Relaxed structures: SnGeO4

In a sheet of SnGeO4, a fraction x of the O atoms was replaced by Se. Every composition used one cell of 12 atoms with 8 of these sites, and the atoms and the in-plane lattice relaxed.

A sheet of SnGeSeO3, relaxed in PBEsol (VASP):
12
Lattice="3.1282 5.5011 0 -6.2564 0 0 0 0 15.1404" pbc="T T F"
Se -4.692 0.979 5.776
O -1.564 1.09 6.625
O -3.185 3.599 6.643
O 0.057 3.599 6.643
Sn -3.128 0 7.57
Sn 0 0 7.57
Ge -1.564 2.751 7.57
Ge 1.564 2.751 7.57
O -3.185 1.902 8.497
O 0.057 1.902 8.497
O -1.564 4.411 8.515
Se 1.564 4.522 9.364

A sheet of Sn2Ge2Se5O3, unstable to distortion according to a learned potential, relaxed in PBEsol (VASP):
12
Lattice="3.4322 5.9005 0 -6.8643 0 0 0 0 15.356" pbc="T T F"
Se -5.21 1.026 6.054
Se -1.655 1.026 6.054
Se -3.432 3.981 6.187
O 0 3.898 6.912
Sn -3.432 0.066 7.748
Ge -1.588 2.945 7.661
Ge 1.588 2.945 7.661
Sn 0 0.044 7.881
O -3.432 2.023 8.501
O 0 2.022 8.594
Se -1.681 4.762 9.441
Se 1.681 4.762 9.441

A sheet of Sn2Ge2Se7O, unstable to distortion according to a learned potential, relaxed in PBEsol (VASP):
12
Lattice="3.5846 6.2927 0 -7.1693 0 0 0 0 15.4998" pbc="T T F"
Se -5.346 1.144 6.211
Se -1.824 1.144 6.211
Se -3.585 4.189 6.204
Se 0 4.083 6.355
Sn -3.585 0.019 7.831
Sn 0 0.033 7.791
Ge -5.23 3.097 7.806
Ge -1.94 3.097 7.806
O -3.585 2.247 8.591
Se 0 2.138 9.361
Se -1.849 5.137 9.416
Se 1.849 5.137 9.416
